Computed properties of Ni5Li2Sn (I4/mmm)

Ni5Li2Sn was modelled from Ni5Cu2Sn (I4/mmm) by replacing Cu by Li.

PBEsol: plane-wave DFT (our DFT code), gave the structure
HSE06: hybrid DFT (our DFT code), relaxed for itself
SevenNet-0: machine-learned potential, relaxed for itself

Computing times, on virtual CPUs of a shared AMD EPYC server
Method | k-points | One run
PBEsol (our DFT code) | 11×11×11 | 46 s on 1 CPU
v2-sregTM (VASP) | 11×11×11 | not given
r2SCAN (GPAW) | 11×11×11 | not given
HSE06 (our DFT code) | 9×9×9 | 32 s on 12 CPUs
SevenNet-0 | n/a | under 1 s on 1 CPU
One run is the wall time to compute the 8-atom cell from scratch, at fixed geometry with those k-points, plus any analysis of its bands, orbitals and charges, which differs between methods.

The cell's proportions changed by 28% as it relaxed. A machine-learned potential finds that this structure, once disturbed, distorts and gains at least 34 meV per atom. The properties listed below are for a state with no moment on Ni. HSE06 tends to make a metal's bands too wide and its moments too large, so a GGA is often nearer to measurement. The density of states is a broadened average over interpolated bands, and can be 20% or more from the value at the Fermi level itself.

data_Ni5Li2Sn
_symmetry_space_group_name_H-M 'I4/mmm'
_symmetry_Int_Tables_number 139
_cell_length_a 3.993
_cell_length_b 3.993
_cell_length_c 11.555
_cell_angle_alpha 90
_cell_angle_beta 90
_cell_angle_gamma 90
loop_
_atom_site_label
_atom_site_fract_x
_atom_site_fract_y
_atom_site_fract_z
Ni1 0 0 0
Ni2 0 0.5 0.1335
Li1 0 0 0.2475
Sn1 0 0 0.5

At 0 K, PBEsol finds no imaginary vibration at the zone centre.

Formation energy (eV/atom): PBEsol gives −0.018, HSE06 gives 0.011, SevenNet-0 gives −0.054
Volume per atom (Å³): PBEsol gives 11.51, HSE06 gives 11.69, SevenNet-0 gives 11.93
Bulk modulus (GPa): PBEsol gives 116, SevenNet-0 gives 138
Density of states at E_F (states/eV per atom): PBEsol gives 0.57, HSE06 gives 0.23
Shear modulus (GPa): PBEsol gives 38, SevenNet-0 gives 42
Debye temperature from elasticity (K): PBEsol gives 328, SevenNet-0 gives 350
Highest phonon at Γ (cm⁻¹): PBEsol gives 505, SevenNet-0 gives 510

It has no band gap in PBEsol, and the states at the Fermi level are mainly Ni d. It has none in HSE06 either.